Relaxed structures: RbMg4Sb3

One point defect at a time was put into RbMg4Sb3: Mg vacancy (4-fold site); Mg vacancy (3-fold site); Rb interstitial. The perfect cell has 32 atoms. Its lattice was held, and the atoms relaxed.

RbMg4Sb3 (R-3m), relaxed in N12 (VASP):
{"group": "R-3m", "cell": {"a": 4.687, "c": 38.615}, "sites": [["Mg", "6c", 0, 0, 0.1974], ["Mg", "6c", 0, 0, 0.4195], ["Rb", "3a", 0, 0, 0], ["Sb", "3b", 0, 0, 0.5], ["Sb", "6c", 0, 0, 0.2679]]}

A neutral Mg vacancy (4-fold site) in RbMg4Sb3 (R-3m), 32-atom cell, relaxed in r2SCAN (our DFT code):
{"group": "R3m", "cell": {"a": 9.479, "c": 38.85}, "sites": [["Mg", "3a", 0, 0, 0.4206], ["Mg", "3a", 0, 0, 0.5805], ["Mg", "3a", 0, 0, 0.804], ["Mg", "9b", 0.0031, 0.5015, 0.4196], ["Mg", "9b", 0.0138, 0.5069, 0.806], ["Mg", "9b", 0.1694, 0.3389, 0.528], ["Mg", "9b", 0.1746, 0.3491, 0.9109], ["Rb", "3a", 0, 0, 0], ["Rb", "9b", 0.001, 0.5005, 0.0005], ["Sb", "3a", 0, 0, 0.271], ["Sb", "3a", 0, 0, 0.5], ["Sb", "3a", 0, 0, 0.7316], ["Sb", "9b", 0.0002, 0.5001, 0.7344], ["Sb", "9b", 0.0051, 0.5026, 0.4996], ["Sb", "9b", 0.1683, 0.3366, 0.5994]]}

A neutral Mg vacancy (4-fold site) in RbMg4Sb3 (R-3m), 32-atom cell, relaxed in PBEsol (our DFT code):
{"group": "R3m", "cell": {"a": 9.438, "c": 38.403}, "sites": [["Mg", "3a", 0, 0, 0.1962], ["Mg", "3a", 0, 0, 0.419], ["Mg", "3a", 0, 0, 0.5798], ["Mg", "9b", 0.0059, 0.5029, 0.8049], ["Mg", "9b", 0.0162, 0.5081, 0.4221], ["Mg", "9b", 0.1682, 0.3365, 0.9139], ["Mg", "9b", 0.1728, 0.3456, 0.5278], ["Rb", "3a", 0, 0, 0.9998], ["Rb", "9b", 0.1671, 0.3342, 0.3329], ["Sb", "3a", 0, 0, 0.2695], ["Sb", "3a", 0, 0, 0.4999], ["Sb", "3a", 0, 0, 0.728], ["Sb", "9b", 0.0041, 0.5021, 0.7328], ["Sb", "9b", 0.1668, 0.3336, 0.6002], ["Sb", "9b", 0.1684, 0.3368, 0.8337]]}

A neutral Mg vacancy (4-fold site) in RbMg4Sb3 (R-3m), 32-atom cell, relaxed in N12 (VASP):
{"group": "R3m", "cell": {"a": 9.374, "c": 38.615}, "sites": [["Mg", "3a", 0, 0, 0.1953], ["Mg", "3a", 0, 0, 0.4215], ["Mg", "3a", 0, 0, 0.5786], ["Mg", "9b", 0.0102, 0.5051, 0.8047], ["Mg", "9b", 0.015, 0.5075, 0.4233], ["Mg", "9b", 0.1685, 0.3371, 0.9111], ["Mg", "9b", 0.1691, 0.3383, 0.529], ["Rb", "3a", 0, 0, 0.0001], ["Rb", "9b", 0.1671, 0.3342, 0.3331], ["Sb", "3a", 0, 0, 0.2683], ["Sb", "3a", 0, 0, 0.4997], ["Sb", "3a", 0, 0, 0.7291], ["Sb", "9b", 0.0024, 0.5012, 0.5001], ["Sb", "9b", 0.0032, 0.5016, 0.7334], ["Sb", "9b", 0.1672, 0.3345, 0.6002]]}

A neutral Mg vacancy (3-fold site) in RbMg4Sb3 (R-3m), 32-atom cell, relaxed in r2SCAN (our DFT code):
{"group": "R3m", "cell": {"a": 9.479, "c": 38.85}, "sites": [["Mg", "3a", 0, 0, 0.0822], ["Mg", "3a", 0, 0, 0.3038], ["Mg", "3a", 0, 0, 0.6959], ["Mg", "9b", 0.0005, 0.5003, 0.0835], ["Mg", "9b", 0.0035, 0.5017, 0.9185], ["Mg", "9b", 0.168, 0.3361, 0.0305], ["Mg", "9b", 0.1741, 0.3482, 0.6358], ["Rb", "3a", 0, 0, 0.498], ["Rb", "9b", 0.0015, 0.5007, 0.4998], ["Sb", "3a", 0, 0, 0.0028], ["Sb", "3a", 0, 0, 0.2328], ["Sb", "3a", 0, 0, 0.7666], ["Sb", "9b", 0.0002, 0.5001, 0.7677], ["Sb", "9b", 0.0064, 0.5032, 0.2317], ["Sb", "9b", 0.1668, 0.3337, 0.3328]]}

A neutral Mg vacancy (3-fold site) in RbMg4Sb3 (R-3m), 32-atom cell, relaxed in PBEsol (our DFT code):
{"group": "R3m", "cell": {"a": 9.438, "c": 38.403}, "sites": [["Mg", "3a", 0, 0, 0.3041], ["Mg", "3a", 0, 0, 0.6969], ["Mg", "3a", 0, 0, 0.9175], ["Mg", "9b", 0.0035, 0.5018, 0.3024], ["Mg", "9b", 0.0164, 0.5082, 0.6976], ["Mg", "9b", 0.1667, 0.3335, 0.4159], ["Mg", "9b", 0.167, 0.3339, 0.2503], ["Rb", "3a", 0, 0, 0.5004], ["Rb", "9b", 0.1674, 0.3348, 0.8335], ["Sb", "3a", 0, 0, 0.2324], ["Sb", "3a", 0, 0, 0.7686], ["Sb", "3a", 0, 0, 0.9963], ["Sb", "9b", 0.0004, 0.5002, 0.0005], ["Sb", "9b", 0.0006, 0.5003, 0.2308], ["Sb", "9b", 0.0046, 0.5023, 0.7689]]}

A neutral Mg vacancy (3-fold site) in RbMg4Sb3 (R-3m), 32-atom cell, relaxed in N12 (VASP):
{"group": "R3m", "cell": {"a": 9.374, "c": 38.615}, "sites": [["Mg", "3a", 0, 0, 0.303], ["Mg", "3a", 0, 0, 0.6962], ["Mg", "3a", 0, 0, 0.9209], ["Mg", "9b", 0.0103, 0.5052, 0.6979], ["Mg", "9b", 0.1668, 0.3337, 0.6355], ["Mg", "9b", 0.1671, 0.3342, 0.2529], ["Mg", "9b", 0.1675, 0.335, 0.4126], ["Rb", "3a", 0, 0, 0.5012], ["Rb", "9b", 0.1669, 0.3339, 0.8333], ["Sb", "3a", 0, 0, 0.2323], ["Sb", "3a", 0, 0, 0.7672], ["Sb", "3a", 0, 0, 0.9988], ["Sb", "9b", 0.001, 0.5005, 0], ["Sb", "9b", 0.167, 0.3339, 0.5649], ["Sb", "9b", 0.1686, 0.3371, 0.1018]]}

A neutral Rb interstitial in RbMg4Sb3 (R-3m), 32-atom cell, spin-polarized, relaxed in r2SCAN (our DFT code):
{"group": "R3m", "cell": {"a": 9.479, "c": 38.85}, "sites": [["Mg", "3a", 0, 0, 0.0873], ["Mg", "3a", 0, 0, 0.302], ["Mg", "3a", 0, 0, 0.6969], ["Mg", "3a", 0, 0, 0.9157], ["Mg", "9b", 0.0099, 0.5049, 0.3031], ["Mg", "9b", 0.0314, 0.5157, 0.6941], ["Mg", "9b", 0.1671, 0.3343, 0.2498], ["Mg", "9b", 0.1749, 0.3498, 0.4189], ["Rb", "3a", 0, 0, 0.3875], ["Rb", "3a", 0, 0, 0.5013], ["Rb", "9b", 0.1679, 0.3358, 0.8352], ["Sb", "3a", 0, 0, 0.2322], ["Sb", "3a", 0, 0, 0.7708], ["Sb", "3a", 0, 0, 0.9943], ["Sb", "9b", 0.0009, 0.5004, 0.2322], ["Sb", "9b", 0.005, 0.5025, 0.767], ["Sb", "9b", 0.1678, 0.3355, 0.3339]]}

A neutral Rb interstitial in RbMg4Sb3 (R-3m), 32-atom cell, spin-polarized, relaxed in PBEsol (our DFT code):
{"group": "R3m", "cell": {"a": 9.438, "c": 38.403}, "sites": [["Mg", "3a", 0, 0, 0.0848], ["Mg", "3a", 0, 0, 0.3024], ["Mg", "3a", 0, 0, 0.698], ["Mg", "3a", 0, 0, 0.9137], ["Mg", "9b", 0.001, 0.5005, 0.0834], ["Mg", "9b", 0.0173, 0.5086, 0.9147], ["Mg", "9b", 0.1719, 0.3438, 0.0306], ["Mg", "9b", 0.1821, 0.3642, 0.6389], ["Rb", "3a", 0, 0, 0.4988], ["Rb", "3a", 0, 0, 0.6117], ["Rb", "9b", 0.0037, 0.5019, 0.4982], ["Sb", "3a", 0, 0, 0.0059], ["Sb", "3a", 0, 0, 0.2275], ["Sb", "3a", 0, 0, 0.7687], ["Sb", "9b", 0.0017, 0.5008, 0.9992], ["Sb", "9b", 0.1672, 0.3345, 0.1023], ["Sb", "9b", 0.169, 0.3381, 0.5655]]}

A neutral Rb interstitial in RbMg4Sb3 (R-3m), 32-atom cell, spin-polarized, relaxed in N12 (VASP):
{"group": "R3m", "cell": {"a": 9.374, "c": 38.615}, "sites": [["Mg", "3a", 0, 0, 0.0828], ["Mg", "3a", 0, 0, 0.3024], ["Mg", "3a", 0, 0, 0.6979], ["Mg", "3a", 0, 0, 0.9192], ["Mg", "9b", 0.001, 0.5005, 0.0801], ["Mg", "9b", 0.0194, 0.5097, 0.9181], ["Mg", "9b", 0.1713, 0.3425, 0.0303], ["Mg", "9b", 0.1815, 0.363, 0.6386], ["Rb", "3a", 0, 0, 0.499], ["Rb", "3a", 0, 0, 0.6116], ["Rb", "9b", 0.0044, 0.5022, 0.4982], ["Sb", "3a", 0, 0, 0.0054], ["Sb", "3a", 0, 0, 0.2283], ["Sb", "3a", 0, 0, 0.7677], ["Sb", "9b", 0.0016, 0.5008, 0.9992], ["Sb", "9b", 0.1675, 0.335, 0.1013], ["Sb", "9b", 0.1701, 0.3402, 0.566]]}
